Relaxed structures: YBi2SbS6

The amount of Br in YBi2SbS6 was varied, by putting it in place of one S atom (site 4 of 6) in cells of 20 and 10 atoms. In each cell the atoms and the lattice relaxed.

Br substituting for S (site 4 of 6) in YBi2SbS6 (Cm), 8.33% Br, relaxed in PBE+D3(BJ) (GPAW):
20
Lattice="-0.0038 8.0592 -0.023 0.8107 4.0494 -6.9468 -9.1684 -2.0104 0.0795" pbc="T T T"
S -8.243 2.074 -6.7
S -8.236 6.015 -6.717
S -2.536 6.055 -6.25
S -2.682 10.079 -6.263
Y -6.61 4.053 -5.555
Y -6.783 8.082 -5.478
Bi -1.354 3.96 -4.935
Bi -1.358 8.131 -4.937
S -5.532 2.033 -4.136
S -5.542 6.074 -4.134
Br -8.699 4.041 -3.514
S -8.75 8.082 -3.55
S -2.921 8.058 -2.664
S -2.928 4.02 -2.645
Sb -6.918 1.995 -1.982
Sb -6.945 6.135 -1.999
Bi -1.592 2.022 -1.371
Bi -1.781 6.049 -1.345
S -5.786 0.004 -0.763
S -5.943 4.048 -0.753

Br substituting for S (site 4 of 6) in YBi2SbS6 (Cm), 16.7% Br, relaxed in PBE+D3(BJ) (GPAW):
10
Lattice="0 3.9673 0 -0.7676 0 7.0082 9.466 -1.9837 0.0209" pbc="T T T"
S 0.357 0 0.109
S 5.723 0 0.668
Y 1.814 1.984 1.348
Bi 6.953 1.984 1.932
S 2.958 0 2.776
Br 9.063 0 3.348
S 5.79 1.984 4.441
Sb 1.587 0 4.987
Bi 6.931 0 5.867
S 2.701 1.984 6.165
